Relaxed structures from a DFT study of Cl on P's site in GaP (F-43m)

They can include metastable forms, forms that only their symmetry keeps from distorting, and reference structures, such as a clean host or a free molecule. Many lattices were held, and may come from another functional.

A supercell with the defect (1 Cl, 32 Ga and 31 P atoms, charge +2), relaxed in r2SCAN:
64
Lattice="0 10.9335 0 -10.9335 0 0 0 0 10.9335" pbc="T T T"
Ga -5.442 0.002 0.002
Ga -2.757 2.732 0.001
Ga -10.932 5.491 0.001
Ga -8.201 8.177 0.001
P -1.381 4.116 1.341
P -6.818 9.552 1.341
Cl -9.567 1.367 1.367
P -4.1 1.367 1.367
P -6.818 4.116 1.392
P -9.566 6.834 1.367
P -4.1 6.834 1.367
P -1.382 9.552 1.392
Ga -2.757 0.002 2.732
Ga -5.442 2.732 2.732
Ga -8.201 5.491 2.732
Ga -2.745 5.48 2.745
Ga -10.932 8.177 2.732
Ga -5.454 8.188 2.745
Ga -0.17 2.904 2.903
Ga -8.03 10.764 2.903
P -1.382 1.342 4.115
P -6.818 1.393 4.115
P -9.541 4.116 4.115
P -4.101 4.103 4.103
P -6.83 6.833 4.103
P -1.369 6.835 4.102
P -9.592 9.552 4.115
P -4.099 9.565 4.102
Ga -10.932 0.002 5.491
Ga -8.201 2.732 5.491
Ga -2.745 2.746 5.479
Ga -5.463 5.471 5.471
Ga -0.011 5.48 5.479
Ga -8.188 8.188 5.479
Ga -2.737 8.197 5.47
Ga -5.454 10.923 5.479
P -9.566 1.367 6.833
P -4.1 1.367 6.833
P -6.831 4.103 6.832
P -1.369 4.103 6.834
P -9.566 6.834 6.833
P -4.1 6.834 6.834
P -6.831 9.565 6.834
P -1.369 9.565 6.832
Ga -8.201 0.002 8.176
Ga -10.932 2.732 8.176
Ga -5.454 2.746 8.188
Ga -8.188 5.48 8.188
Ga -2.737 5.471 8.197
Ga -5.463 8.197 8.196
Ga -0.011 8.188 8.188
Ga -2.745 10.923 8.188
P -6.818 1.342 9.552
P -1.382 1.393 9.552
P -9.592 4.116 9.552
P -4.099 4.103 9.564
P -6.831 6.835 9.564
P -1.369 6.833 9.564
P -9.541 9.552 9.552
P -4.101 9.565 9.564
Ga -8.03 2.904 10.763
Ga -0.17 10.764 10.763
Ga -5.454 5.48 10.922
Ga -2.745 8.188 10.922

A supercell with the defect (1 Cl, 108 Ga and 107 P atoms, charge +2), relaxed in r2SCAN:
216
Lattice="0 16.4002 0 -16.4002 0 0 0 0 16.4002" pbc="T T T"
Ga -10.897 0.004 0.004
Ga -2.77 2.729 0.004
Ga -16.396 5.503 0.004
Ga -5.471 5.471 -0.001
Ga -2.737 8.204 -0.001
Ga -10.93 10.929 -0.001
Ga -13.671 13.63 0.004
Ga -8.196 13.663 -0.001
P -1.385 4.118 1.341
P -12.282 15.015 1.341
Cl -15.033 1.367 1.367
P -9.548 1.367 1.367
P -4.119 1.367 1.367
P -12.282 4.118 1.392
P -6.833 4.104 1.367
P -9.561 6.839 1.371
P -4.105 6.839 1.363
P -15.033 6.853 1.367
P -12.296 9.567 1.367
P -6.833 9.567 1.367
P -1.37 9.567 1.367
P -15.033 12.281 1.367
P -9.561 12.295 1.363
P -4.105 12.295 1.371
P -6.833 15.03 1.367
P -1.385 15.015 1.392
Ga -2.77 0.004 2.729
Ga -10.897 2.729 2.729
Ga -5.479 2.74 2.74
Ga -13.671 5.503 2.729
Ga -8.196 5.471 2.734
Ga -2.756 5.489 2.747
Ga -10.93 8.204 2.734
Ga -5.47 8.204 2.737
Ga -0.006 8.212 2.74
Ga -13.661 10.922 2.74
Ga -8.197 10.93 2.737
Ga -2.737 10.929 2.734
Ga -16.396 13.63 2.729
Ga -10.911 13.644 2.747
Ga -5.471 13.663 2.734
Ga -8.188 16.394 2.74
Ga -0.178 2.912 2.912
Ga -13.488 16.222 2.912
P -1.385 1.341 4.118
P -12.282 1.392 4.118
P -6.833 1.367 4.104
P -15.008 4.118 4.118
P -9.563 4.103 4.103
P -4.105 4.102 4.102
P -12.297 6.837 4.103
P -6.834 6.835 4.101
P -1.368 6.838 4.102
P -15.033 9.567 4.104
P -9.565 9.566 4.101
P -4.101 9.567 4.101
P -12.299 12.295 4.102
P -6.833 12.299 4.101
P -1.37 12.297 4.103
P -15.059 15.015 4.118
P -9.562 15.032 4.102
P -4.103 15.03 4.103
Ga -16.396 0.004 5.503
Ga -5.471 -0.001 5.471
Ga -13.671 2.729 5.503
Ga -8.196 2.734 5.471
Ga -2.756 2.747 5.489
Ga -10.931 5.469 5.469
Ga -5.471 5.473 5.473
Ga -0.013 5.489 5.489
Ga -13.666 8.204 5.471
Ga -8.199 8.201 5.47
Ga -2.739 8.205 5.473
Ga -10.928 10.929 5.473
Ga -5.468 10.932 5.47
Ga -0.001 10.929 5.471
Ga -13.653 13.644 5.489
Ga -8.196 13.661 5.473
Ga -2.736 13.664 5.469
Ga -10.911 16.387 5.489
P -9.561 1.371 6.839
P -4.105 1.363 6.839
P -12.297 4.103 6.837
P -6.834 4.101 6.835
P -1.368 4.102 6.838
P -15.03 6.839 6.839
P -9.567 6.834 6.834
P -4.102 6.835 6.835
P -12.299 9.566 6.835
P -6.833 9.567 6.834
P -1.368 9.567 6.835
P -15.037 12.295 6.839
P -9.565 12.299 6.835
P -4.1 12.3 6.834
P -12.299 15.032 6.838
P -6.833 15.032 6.835
P -1.37 15.03 6.837
P -15.033 1.367 6.853
Ga -2.737 -0.001 8.204
Ga -10.93 2.734 8.204
Ga -5.47 2.737 8.204
Ga -0.006 2.74 8.212
Ga -13.666 5.471 8.204
Ga -8.199 5.47 8.201
Ga -2.739 5.473 8.205
Ga -10.931 8.201 8.201
Ga -5.469 8.202 8.202
Ga -0.004 8.204 8.204
Ga -13.663 10.93 8.204
Ga -8.198 10.932 8.202
Ga -2.736 10.932 8.201
Ga -10.928 13.661 8.205
Ga -5.468 13.664 8.201
Ga -0.001 13.663 8.204
Ga -13.661 16.394 8.212
Ga -8.197 16.397 8.204
P -12.296 1.367 9.567
P -6.833 1.367 9.567
P -1.37 1.367 9.567
P -15.033 4.104 9.567
P -9.565 4.101 9.566
P -4.101 4.101 9.567
P -12.299 6.835 9.566
P -6.833 6.834 9.567
P -1.368 6.835 9.567
P -15.033 9.567 9.567
P -9.566 9.567 9.567
P -4.101 9.567 9.567
P -12.299 12.299 9.567
P -6.833 12.299 9.567
P -1.368 12.299 9.566
P -15.033 15.03 9.567
P -9.565 15.032 9.567
P -4.101 15.032 9.566
Ga -10.93 -0.001 10.929
Ga -13.661 2.74 10.922
Ga -8.197 2.737 10.93
Ga -2.737 2.734 10.929
Ga -10.928 5.473 10.929
Ga -5.468 5.47 10.932
Ga -0.001 5.471 10.929
Ga -13.663 8.204 10.93
Ga -8.198 8.202 10.932
Ga -2.736 8.201 10.932
Ga -10.931 10.932 10.932
Ga -5.469 10.932 10.932
Ga -0.004 10.93 10.93
Ga -13.666 13.663 10.929
Ga -8.199 13.664 10.932
Ga -2.739 13.661 10.929
Ga -5.47 16.397 10.93
Ga -0.006 16.394 10.922
P -15.033 1.367 12.281
P -9.561 1.363 12.295
P -4.105 1.371 12.295
P -12.299 4.102 12.295
P -6.833 4.101 12.299
P -1.37 4.103 12.297
P -15.037 6.839 12.295
P -9.565 6.835 12.299
P -4.1 6.834 12.3
P -12.299 9.567 12.299
P -6.833 9.567 12.299
P -1.368 9.566 12.299
P -15.03 12.295 12.295
P -9.567 12.3 12.3
P -4.102 12.299 12.299
P -12.297 15.03 12.297
P -6.834 15.032 12.299
P -1.368 15.032 12.295
Ga -13.671 0.004 13.63
Ga -16.396 2.729 13.63
Ga -10.911 2.747 13.644
Ga -13.653 5.489 13.644
Ga -0.013 13.644 13.644
Ga -2.756 16.387 13.644
Ga -8.196 -0.001 13.663
Ga -5.471 2.734 13.663
Ga -8.196 5.473 13.661
Ga -2.736 5.469 13.664
Ga -10.928 8.205 13.661
Ga -5.468 8.201 13.664
Ga -0.001 8.204 13.663
Ga -13.666 10.929 13.663
Ga -8.199 10.932 13.664
Ga -2.739 10.929 13.661
Ga -10.931 13.664 13.664
Ga -5.471 13.661 13.661
P -12.282 1.341 15.015
P -6.833 1.367 15.03
P -1.385 1.392 15.015
P -15.059 4.118 15.015
P -9.562 4.102 15.032
P -4.103 4.103 15.03
P -12.299 6.838 15.032
P -6.833 6.835 15.032
P -1.37 6.837 15.03
P -15.033 9.567 15.03
P -9.565 9.567 15.032
P -4.101 9.566 15.032
P -12.297 12.297 15.03
P -6.834 12.299 15.032
P -1.368 12.295 15.032
P -15.008 15.015 15.015
P -9.563 15.03 15.03
P -4.105 15.032 15.032
Ga -13.488 2.912 16.222
Ga -0.178 16.222 16.222
Ga -8.188 2.74 16.394
Ga -10.911 5.489 16.387
Ga -13.661 8.212 16.394
Ga -8.197 8.204 16.397
Ga -5.47 10.93 16.397
Ga -0.006 10.922 16.394
Ga -2.756 13.644 16.387
Ga -5.479 16.394 16.394

A supercell with the defect (1 Cl, 32 Ga and 31 P atoms, charge +2), relaxed in HSE06 with r2SCAN's correction to the forces for the k-mesh:
64
Lattice="0 10.9251 0 -10.9251 0 0 0 0 10.9251" pbc="T T T"
Ga -5.438 0.001 0.002
Ga -2.757 2.729 0.002
Ga 0.001 5.487 0.002
Ga -8.196 8.168 0.002
P -1.381 4.113 1.339
P -6.812 9.544 1.339
Cl -9.561 1.364 1.367
P -4.097 1.366 1.365
P -6.812 4.113 1.391
P -9.559 6.828 1.365
P -4.097 6.828 1.365
P -1.381 9.544 1.391
Ga -2.756 0.001 2.73
Ga -5.438 2.73 2.731
Ga -8.195 5.487 2.731
Ga -2.744 5.475 2.743
Ga -5.45 8.181 2.743
Ga 0.001 8.169 2.73
Ga -0.172 2.902 2.903
Ga -8.023 10.753 2.903
P -1.381 1.34 4.112
P -6.812 1.392 4.113
P -9.533 4.113 4.113
P -4.097 4.1 4.099
P -6.825 6.828 4.099
P -1.368 6.83 4.099
P -9.585 9.544 4.112
P -4.095 9.557 4.099
Ga 0.001 0.001 5.487
Ga -8.196 2.73 5.488
Ga -2.744 2.742 5.476
Ga -5.459 5.466 5.467
Ga -0.012 5.475 5.475
Ga -8.183 8.181 5.476
Ga -2.735 8.19 5.466
Ga -5.45 10.913 5.475
P -9.559 1.366 6.828
P -4.097 1.366 6.828
P -6.825 4.1 6.827
P -1.368 4.1 6.828
P -9.559 6.829 6.828
P -4.096 6.829 6.828
P -6.825 9.557 6.828
P -1.368 9.558 6.827
Ga -8.195 0.001 8.17
Ga -5.451 2.742 8.182
Ga 0.001 2.73 8.17
Ga -8.183 5.474 8.182
Ga -2.735 5.466 8.191
Ga -5.459 8.19 8.191
Ga -0.012 8.181 8.181
Ga -2.744 10.913 8.182
P -6.812 1.34 9.543
P -1.381 1.392 9.543
P -9.585 4.113 9.543
P -9.533 9.544 9.543
P -4.096 4.1 9.556
P -6.825 6.829 9.556
P -1.368 6.828 9.556
P -4.097 9.557 9.556
Ga -8.023 2.903 10.754
Ga -0.172 10.753 10.754
Ga -5.451 5.474 10.914
Ga -2.744 8.181 10.914

A supercell with the defect (1 Cl, 32 Ga and 31 P atoms, charge +2), relaxed in PBEsol with r2SCAN's correction to the forces for the k-mesh:
64
Lattice="0 10.9486 0 -10.9486 0 0 0 0 10.9486" pbc="T T T"
Ga -5.449 0.001 0.001
Ga -2.763 2.736 0.001
Ga 0.001 5.499 0.001
Ga -8.213 8.185 0.001
P -1.384 4.123 1.339
P -6.826 9.565 1.339
Cl -9.576 1.373 1.364
P -4.105 1.369 1.368
P -6.826 4.122 1.396
P -9.579 6.844 1.368
P -4.105 6.843 1.368
P -1.385 9.564 1.398
Ga -2.765 -0.001 2.738
Ga -5.449 2.736 2.737
Ga -8.213 5.499 2.737
Ga -2.749 5.484 2.749
Ga -5.465 8.2 2.749
Ga 0 8.184 2.738
Ga -0.165 2.9 2.902
Ga -8.049 10.783 2.902
P -1.385 1.339 4.122
P -6.826 1.398 4.121
P -9.55 4.123 4.121
P -4.105 4.11 4.108
P -6.839 6.843 4.108
P -1.372 6.843 4.109
P -9.61 9.564 4.122
P -4.106 9.577 4.109
Ga 0 0 5.502
Ga -8.213 2.736 5.501
Ga -2.749 2.748 5.486
Ga -5.471 5.478 5.479
Ga -0.012 5.484 5.486
Ga -8.201 8.2 5.486
Ga -2.742 8.207 5.479
Ga -5.465 10.937 5.486
P -9.579 1.369 6.842
P -4.105 1.369 6.842
P -6.839 4.11 6.842
P -1.371 4.11 6.843
P -9.58 6.843 6.842
P -4.105 6.844 6.842
P -6.839 9.578 6.843
P -1.372 9.577 6.843
Ga -8.213 0.001 8.186
Ga -5.464 2.748 8.201
Ga 0 2.736 8.186
Ga -8.2 5.484 8.201
Ga -2.741 5.478 8.208
Ga -5.471 8.207 8.208
Ga -0.012 8.2 8.202
Ga -2.749 10.937 8.202
P -6.826 1.341 9.563
P -1.384 1.398 9.563
P -9.608 4.123 9.563
P -4.105 4.11 9.576
P -6.839 6.844 9.576
P -1.371 6.843 9.576
P -9.55 9.565 9.563
P -4.105 9.578 9.576
Ga -8.051 2.898 10.788
Ga -0.165 10.783 10.786
Ga -5.464 5.484 10.938
Ga -2.749 8.2 10.938
